Relaxed structures: InBi

The crystal structure of InBi was changed from Immm to CsCl type, F-43m or Cmc21. The composition was held, and the atoms and the lattice relaxed within each structure's symmetry.

InBi (Pm-3m), unstable to distortion according to a learned potential, relaxed in PBEsol (VASP):
{"group": "Pm-3m", "cell": {"a": 3.837}, "sites": [["Bi", "1b", 0.5, 0.5, 0.5], ["In", "1a", 0, 0, 0]]}

InBi (P63mc), relaxed in PBEsol (VASP):
{"group": "P6_3mc", "cell": {"a": 4.745, "c": 7.78}, "sites": [["Bi", "2b", "1/3", "2/3", 0.6374], ["In", "2b", "1/3", "2/3", 0.0126]]}
